Relaxed structures: SrMg6La5

One point defect at a time was put into SrMg6La5: Mg vacancy (next to 6 La, 6 Mg and 2 Sr); La vacancy (site 2 of 3); Mg-on-La antisite (site 3 of 3). The perfect cell has 24 atoms. Its lattice was held, and the atoms relaxed.

SrMg6La5 (C2/m), relaxed in r2SCAN:
{"group": "C2/m", "cell": {"a": 9.822, "b": 17.004, "c": 5.67, "beta": 125.26}, "sites": [["La", "2d", 0, 0.5, 0.5], ["La", "4g", 0, 0.3299, 0], ["La", "4h", 0, 0.1649, 0.5], ["Mg", "4i", 0.2357, 0.5, 0.2359], ["Mg", "8j", 0.2437, 0.3314, 0.7437], ["Sr", "2a", 0, 0, 0]]}

SrMg6La5 (C2/m), relaxed in PBEsol:
{"group": "C2/m", "cell": {"a": 9.657, "b": 16.703, "c": 5.565, "beta": 125.19}, "sites": [["La", "2d", 0, 0.5, 0.5], ["La", "4g", 0, 0.3307, 0], ["La", "4h", 0, 0.1658, 0.5], ["Mg", "4i", 0.2383, 0.5, 0.2386], ["Mg", "8j", 0.245, 0.3316, 0.7448], ["Sr", "2a", 0, 0, 0]]}

A neutral Mg vacancy (next to 6 La, 6 Mg and 2 Sr) in SrMg6La5 (C2/m), 24-atom cell, relaxed in r2SCAN (doubtful: the result may have an error that comes from the set-up or the analysis):
23
Lattice="-2.835 -4.0099 -8.5018 2.835 4.0099 -8.5018 5.67 -8.0197 0" pbc="T T T"
La 2.828 -3.899 -14.277
Mg 5.631 -5.962 -14.105
Mg -0.077 -2.044 -14.097
Mg 2.895 -6.012 -11.525
La -0.003 -3.987 -11.362
Mg 2.873 -1.99 -11.372
La 0.005 -0.037 -11.371
La 5.671 -4.022 -11.261
La 2.757 -8.01 -8.502
Mg 5.702 -6.131 -8.502
Sr -2.704 -4.059 -8.502
Sr 2.705 -4.116 -8.502
Mg 5.662 -2.07 -8.502
Mg 0.01 -1.792 -8.502
La 2.922 -0.027 -8.502
La 5.671 -4.022 -5.742
La -0.003 -3.987 -5.641
Mg 2.873 -1.99 -5.631
La 0.005 -0.037 -5.632
Mg 2.895 -6.012 -5.479
Mg 5.631 -5.962 -2.898
Mg -0.077 -2.044 -2.907
La 2.828 -3.899 -2.727

A neutral Mg vacancy (next to 6 La, 6 Mg and 2 Sr) in SrMg6La5 (C2/m), 24-atom cell, relaxed in PBEsol (doubtful: the result may have an error that comes from the set-up or the analysis):
23
Lattice="-2.7823 -3.9461 -8.3514 2.7823 3.9461 -8.3514 5.5647 -7.8923 0" pbc="T T T"
La 2.778 -3.851 -14.023
Mg 5.537 -5.875 -13.878
Mg -0.06 -2.011 -13.841
Mg 2.832 -5.91 -11.303
La -0.004 -3.936 -11.152
Mg 2.81 -1.958 -11.173
La 0.002 -0.019 -11.164
La 5.568 -3.958 -11.09
La 2.7 -7.868 -8.351
Mg 5.586 -6.011 -8.351
Sr -2.649 -4.01 -8.351
Sr 2.651 -4.041 -8.351
Mg 5.565 -2.049 -8.351
Mg -0.002 -1.775 -8.351
La 2.866 -0.014 -8.351
La 5.568 -3.958 -5.613
La -0.004 -3.936 -5.55
Mg 2.81 -1.958 -5.529
La 0.002 -0.019 -5.539
Mg 2.832 -5.91 -5.399
Mg -0.06 -2.011 -2.862
Mg 5.537 -5.875 -2.825
La 2.778 -3.851 -2.68

A neutral La vacancy (site 2 of 3) in SrMg6La5 (C2/m), 24-atom cell, relaxed in r2SCAN:
23
Lattice="-2.835 -4.0099 -8.5018 2.835 4.0099 -8.5018 5.67 -8.0197 0" pbc="T T T"
Mg 5.808 -6.154 -14.23
La 2.835 -4.01 -14.177
Mg -0.138 -1.866 -14.23
Mg 2.457 -6.288 -11.36
Mg 3.213 -1.732 -11.36
La 5.634 -4.346 -11.343
La 0.036 -3.674 -11.343
La 0 0 -11.326
Mg -0.042 -6.309 -8.964
Mg 5.712 -1.71 -8.964
Sr 2.835 -4.01 -8.501
Mg 5.759 -6.197 -8.368
Mg -0.089 -1.823 -8.368
La 2.87 -7.905 -8.224
La 2.8 -0.115 -8.224
La -0.062 -4.21 -5.93
La 5.732 -3.81 -5.93
La 0 0 -5.434
Mg 2.909 -5.795 -5.183
Mg 2.761 -2.225 -5.183
Mg 5.304 -5.61 -2.888
Mg 0.366 -2.409 -2.888
Sr 0 0 -0.245

A neutral La vacancy (site 2 of 3) in SrMg6La5 (C2/m), 24-atom cell, relaxed in PBEsol:
23
Lattice="-2.7823 -3.9461 -8.3514 2.7823 3.9461 -8.3514 5.5647 -7.8923 0" pbc="T T T"
Mg 5.677 -6.025 -13.966
Mg -0.113 -1.868 -13.966
La 2.782 -3.946 -13.935
Mg 2.457 -6.142 -11.161
Mg 3.107 -1.75 -11.161
La 5.558 -4.244 -11.141
La 0.006 -3.648 -11.141
La 0 0 -11.129
Mg -0.042 -6.175 -8.752
Mg 5.607 -1.717 -8.752
Sr 2.782 -3.946 -8.342
Mg 5.638 -6.075 -8.24
Mg -0.073 -1.818 -8.24
La 2.811 -7.79 -8.118
La 2.753 -0.102 -8.118
La -0.053 -4.118 -5.781
La 5.618 -3.774 -5.781
La 0 0 -5.384
Mg 2.848 -5.741 -5.142
Mg 2.716 -2.151 -5.142
Mg 5.232 -5.554 -2.835
Mg 0.333 -2.338 -2.835
Sr 0 0 -0.197

A neutral Mg-on-La antisite (site 3 of 3) in SrMg6La5 (C2/m), 24-atom cell, relaxed in r2SCAN:
24
Lattice="-2.835 -4.0099 -8.5018 2.835 4.0099 -8.5018 5.67 -8.0197 0" pbc="T T T"
Mg 5.518 -6.079 -14.146
La 2.857 -3.961 -14.14
Mg -0.14 -1.92 -14.114
Mg 2.784 -6.135 -11.567
La 5.635 -7.929 -11.309
La 0 -4.01 -11.295
La 5.67 -4.01 -11.328
Mg 2.781 -1.913 -11.347
Sr 2.86 -4.061 -8.553
La 2.835 -8.02 -8.531
Mg -0.036 -6.07 -8.52
Mg 0.036 -1.95 -8.52
La 2.835 0 -8.51
Mg 5.702 -6.023 -8.317
Mg 5.638 -1.997 -8.317
La 0 -4.01 -5.703
Mg 5.67 -4.01 -5.663
Mg 2.987 -5.951 -5.644
Mg 2.975 -2.09 -5.612
La -0.022 -0.049 -5.638
Mg 5.721 -5.894 -3.065
La 2.87 -4.1 -2.807
Mg 0.054 -2.097 -2.845
Sr 5.644 -7.969 -0.051

A neutral Mg-on-La antisite (site 3 of 3) in SrMg6La5 (C2/m), 24-atom cell, relaxed in PBEsol:
24
Lattice="-2.7823 -3.9461 -8.3514 2.7823 3.9461 -8.3514 5.5647 -7.8923 0" pbc="T T T"
Mg 5.467 -5.946 -13.896
La 2.789 -3.917 -13.894
Mg -0.094 -1.924 -13.876
Mg 2.749 -6.004 -11.299
Mg 2.75 -1.91 -11.152
La 5.533 -7.835 -11.132
La 0 -3.946 -11.107
La 5.565 -3.946 -11.131
La 2.782 -7.892 -8.378
Mg -0.023 -5.972 -8.36
Sr 2.808 -3.983 -8.378
Mg 0.023 -1.92 -8.36
La 2.782 0 -8.366
Mg 5.587 -5.946 -8.231
Mg 5.543 -1.946 -8.231
La 0 -3.946 -5.582
Mg 2.88 -5.893 -5.544
Mg 5.565 -3.946 -5.543
Mg 2.876 -2.022 -5.525
La -0.007 -0.029 -5.543
Mg 5.598 -5.834 -2.948
La 2.814 -4.003 -2.781
Mg 0.032 -2.036 -2.8
Sr 5.539 -7.856 -0.026
